Relaxed structures: Pd3Se4

In Pd3Se4, a fraction x of the Pd atoms was replaced by Co. Every composition used one cell of 7 atoms with 3 of these sites, and the atoms and the lattice relaxed.

Pd3Se4 (C2/m), relaxed in SG4 (VASP):
{"group": "C2/m", "cell": {"a": 12.363, "b": 3.835, "c": 6.316, "beta": 118.79}, "sites": [["Pd", "2a", 0, 0, 0], ["Pd", "4i", 0.2357, 0.5, 0.7102], ["Se", "4i", 0.1087, 0, 0.4567], ["Se", "4i", 0.1406, 0.5, 0.9901]]}

CoPd2Se4 (C2/m), relaxed in PBEsol (our DFT code):
{"group": "C2/m", "cell": {"a": 12.034, "b": 3.67, "c": 6.292, "beta": 118.91}, "sites": [["Co", "2a", 0, 0, 0], ["Pd", "4i", 0.232, 0.5, 0.7031], ["Se", "4i", 0.0985, 0, 0.4307], ["Se", "4i", 0.1259, 0.5, 0.9775]]}

CoPd2Se4 (C2/m), relaxed in SG4 (VASP):
{"group": "C2/m", "cell": {"a": 12.014, "b": 3.654, "c": 6.27, "beta": 118.78}, "sites": [["Co", "2a", 0, 0, 0], ["Pd", "4i", 0.2323, 0.5, 0.7019], ["Se", "4i", 0.0969, 0, 0.4306], ["Se", "4i", 0.1262, 0.5, 0.9778]]}

Co2PdSe4 (C2/m), relaxed in PBEsol (our DFT code):
{"group": "C2/m", "cell": {"a": 12.33, "b": 3.582, "c": 6.066, "beta": 117.58}, "sites": [["Co", "4i", 0.2398, 0.5, 0.7199], ["Pd", "2a", 0, 0, 0], ["Se", "4i", 0.1309, 0, 0.4722], ["Se", "4i", 0.1483, 0.5, 0.9894]]}

Co2PdSe4 (C2/m), relaxed in HSE06 (our DFT code):
{"group": "C2/m", "cell": {"a": 12.79, "b": 3.533, "c": 6.142, "beta": 116.87}, "sites": [["Co", "4i", 0.2414, 0.5, 0.726], ["Pd", "2a", 0, 0, 0], ["Se", "4i", 0.1362, 0, 0.4683], ["Se", "4i", 0.1489, 0.5, 0.9935]]}

Co2PdSe4 (C2/m), relaxed in HISS (our DFT code):
{"group": "C2/m", "cell": {"a": 12.76, "b": 3.511, "c": 6.129, "beta": 116.36}, "sites": [["Co", "4i", 0.2418, 0.5, 0.7271], ["Pd", "2a", 0, 0, 0], ["Se", "4i", 0.1366, 0, 0.4698], ["Se", "4i", 0.1487, 0.5, 0.995]]}

Co3Se4 (C2/m), spin-polarized, relaxed in r2SCAN (our DFT code):
{"group": "C2/m", "cell": {"a": 12.281, "b": 3.582, "c": 6.176, "beta": 120.07}, "sites": [["Co", "2a", 0, 0, 0], ["Co", "4i", 0.2455, 0.5, 0.756], ["Se", "4i", 0.1339, 0, 0.8023], ["Se", "4i", 0.1356, 0.5, 0.3025]]}

Co3Se4 (C2/m), spin-polarized, relaxed in HSE06 (our DFT code):
{"group": "C2/m", "cell": {"a": 12.795, "b": 3.538, "c": 6.163, "beta": 118.16}, "sites": [["Co", "2a", 0, 0, 0], ["Co", "4i", 0.2454, 0.5, 0.7548], ["Se", "4i", 0.1394, 0, 0.8116], ["Se", "4i", 0.1396, 0.5, 0.3077]]}

Co3Se4 (C2/m), spin-polarized, relaxed in HISS (our DFT code):
{"group": "C2/m", "cell": {"a": 12.869, "b": 3.537, "c": 6.149, "beta": 118.05}, "sites": [["Co", "2a", 0, 0, 0], ["Co", "4i", 0.2448, 0.5, 0.7544], ["Se", "4i", 0.1395, 0, 0.8119], ["Se", "4i", 0.1399, 0.5, 0.3068]]}
